Relaxed structures: CaBi

One point defect at a time was put into CaBi: Bi vacancy; Bi interstitial; C interstitial. The perfect cell has 32 atoms. Its lattice was held, and the atoms relaxed.

CaBi (P4/mmm), relaxed in r2SCAN:
{"group": "P4/mmm", "cell": {"a": 3.752, "c": 4.356}, "sites": [["Bi", "1d", 0.5, 0.5, 0.5], ["Ca", "1a", 0, 0, 0]]}

CaBi (P4/mmm), relaxed in PBEsol:
{"group": "P4/mmm", "cell": {"a": 3.704, "c": 4.325}, "sites": [["Bi", "1d", 0.5, 0.5, 0.5], ["Ca", "1a", 0, 0, 0]]}

A neutral Bi vacancy in CaBi (P4/mmm), 32-atom cell, relaxed in r2SCAN:
{"group": "I4/mmm", "cell": {"a": 10.613, "c": 17.426}, "sites": [["Bi", "2a", 0, 0, 0], ["Bi", "4c", 0, 0.5, 0], ["Bi", "4d", 0, 0.5, 0.25], ["Bi", "4e", 0, 0, 0.2531], ["Bi", "8f", 0.25, 0.25, 0.25], ["Bi", "8h", 0.2284, 0.2284, 0.5], ["Ca", "16n", 0, 0.2478, 0.1166], ["Ca", "16n", 0, 0.2535, 0.3721]]}

A neutral Bi vacancy in CaBi (P4/mmm), 32-atom cell, relaxed in PBEsol:
{"group": "I4/mmm", "cell": {"a": 10.478, "c": 17.3}, "sites": [["Bi", "2a", 0, 0, 0], ["Bi", "4c", 0, 0.5, 0], ["Bi", "4d", 0, 0.5, 0.25], ["Bi", "4e", 0, 0, 0.2526], ["Bi", "8f", 0.25, 0.25, 0.25], ["Bi", "8h", 0.232, 0.232, 0.5], ["Ca", "16n", 0, 0.2481, 0.1183], ["Ca", "16n", 0, 0.2531, 0.3729]]}

A neutral Bi interstitial in CaBi (P4/mmm), 32-atom cell, relaxed in r2SCAN:
{"group": "Fmm2", "cell": {"a": 15.008, "b": 17.426, "c": 15.008}, "sites": [["Bi", "4a", 0, 0, 0.9427], ["Bi", "8d", 0.111, 0, 0.4854], ["Bi", "8d", 0.1117, 0, 0.7415], ["Bi", "8d", 0.138, 0, 0.2648], ["Bi", "8d", 0.1725, 0, 0.0428], ["Bi", "16e", 0.1254, 0.2498, 0.9953], ["Bi", "16e", 0.1266, 0.24, 0.2437], ["Ca", "8c", 0, 0.1201, 0.1122], ["Ca", "8c", 0, 0.1265, 0.3622], ["Ca", "8c", 0, 0.13, 0.6101], ["Ca", "8c", 0, 0.1542, 0.8497], ["Ca", "16e", 0.2365, 0.1358, 0.6358], ["Ca", "16e", 0.2426, 0.1228, 0.884]]}

A neutral Bi interstitial in CaBi (P4/mmm), 32-atom cell, relaxed in PBEsol:
{"group": "Fmm2", "cell": {"a": 14.818, "b": 17.3, "c": 14.818}, "sites": [["Bi", "4a", 0, 0, 0.9384], ["Bi", "8d", 0.1118, 0, 0.4893], ["Bi", "8d", 0.114, 0, 0.7411], ["Bi", "8d", 0.1363, 0, 0.2634], ["Bi", "8d", 0.1724, 0, 0.0423], ["Bi", "16e", 0.1257, 0.2494, 0.9955], ["Bi", "16e", 0.1272, 0.2387, 0.2439], ["Ca", "8c", 0, 0.1181, 0.1124], ["Ca", "8c", 0, 0.1257, 0.3643], ["Ca", "8c", 0, 0.1311, 0.6119], ["Ca", "8c", 0, 0.1552, 0.8495], ["Ca", "16e", 0.2355, 0.1354, 0.6348], ["Ca", "16e", 0.2419, 0.1219, 0.8829]]}

A neutral C interstitial in CaBi (P4/mmm), 32-atom cell, relaxed in r2SCAN:
{"group": "I4/mmm", "cell": {"a": 10.613, "c": 17.426}, "sites": [["Bi", "4e", 0, 0, 0.1336], ["Bi", "4e", 0, 0, 0.3761], ["Bi", "8g", 0, 0.5, 0.124], ["Bi", "16m", 0.2458, 0.2458, 0.127], ["C", "2a", 0, 0, 0], ["Ca", "8i", 0, 0.2367, 0], ["Ca", "8j", 0, 0.2555, 0.5], ["Ca", "16n", 0, 0.2552, 0.2545]]}

A neutral C interstitial in CaBi (P4/mmm), 32-atom cell, relaxed in PBEsol:
{"group": "I4/mmm", "cell": {"a": 10.478, "c": 17.3}, "sites": [["Bi", "4e", 0, 0, 0.1361], ["Bi", "4e", 0, 0, 0.3768], ["Bi", "8g", 0, 0.5, 0.1238], ["Bi", "16m", 0.25, 0.25, 0.1267], ["C", "2a", 0, 0, 0], ["Ca", "8i", 0, 0.2361, 0], ["Ca", "8j", 0, 0.2556, 0.5], ["Ca", "16n", 0, 0.2548, 0.2518]]}
